Relaxed structures: TlInS3

Biaxial strain was applied to TlInS3 in the (0001) plane. Positive strain is tensile. The atoms and the rest of the lattice relaxed, so that the only stress is the imposed one.

TlInS3 (R3m), unstable to distortion according to a learned potential, relaxed in PBE+D3(BJ) (Quantum ESPRESSO):
{"group": "R3m", "cell": {"a": 3.879, "c": 25.865}, "sites": [["In", "3a", 0, 0, 0.598], ["S", "3a", 0, 0, 0.2171], ["S", "3a", 0, 0, 0.7861], ["S", "3a", 0, 0, 0.9964], ["Tl", "3a", 0, 0, 0.4024]]}

TlInS3 (R3m), -1% biaxial strain in the (0001) plane, relaxed in PBE+D3(BJ) (Quantum ESPRESSO):
{"group": "R3m", "cell": {"a": 3.84, "c": 26.145}, "sites": [["In", "3a", 0, 0, 0.5983], ["S", "3a", 0, 0, 0.2172], ["S", "3a", 0, 0, 0.786], ["S", "3a", 0, 0, 0.9965], ["Tl", "3a", 0, 0, 0.4019]]}

TlInS3 (R3m), +1% biaxial strain in the (0001) plane, relaxed in PBE+D3(BJ) (Quantum ESPRESSO):
{"group": "R3m", "cell": {"a": 3.917, "c": 25.571}, "sites": [["In", "3a", 0, 0, 0.5976], ["S", "3a", 0, 0, 0.2169], ["S", "3a", 0, 0, 0.7863], ["S", "3a", 0, 0, 0.9962], ["Tl", "3a", 0, 0, 0.4029]]}

TlInS3 (R3m), +2% biaxial strain in the (0001) plane, relaxed in PBE+D3(BJ) (Quantum ESPRESSO):
{"group": "R3m", "cell": {"a": 3.956, "c": 25.269}, "sites": [["In", "3a", 0, 0, 0.4028], ["S", "3a", 0, 0, 0.004], ["S", "3a", 0, 0, 0.2134], ["S", "3a", 0, 0, 0.7834], ["Tl", "3a", 0, 0, 0.5965]]}

TlInS3 (R3m), +2% biaxial strain in the (0001) plane, other dimensions held, relaxed in PBE+D3(BJ) (Quantum ESPRESSO):
{"group": "R3m", "cell": {"a": 3.956, "c": 25.864}, "sites": [["In", "3a", 0, 0, 0.4018], ["S", "3a", 0, 0, 0.0037], ["S", "3a", 0, 0, 0.2153], ["S", "3a", 0, 0, 0.7814], ["Tl", "3a", 0, 0, 0.5977]]}
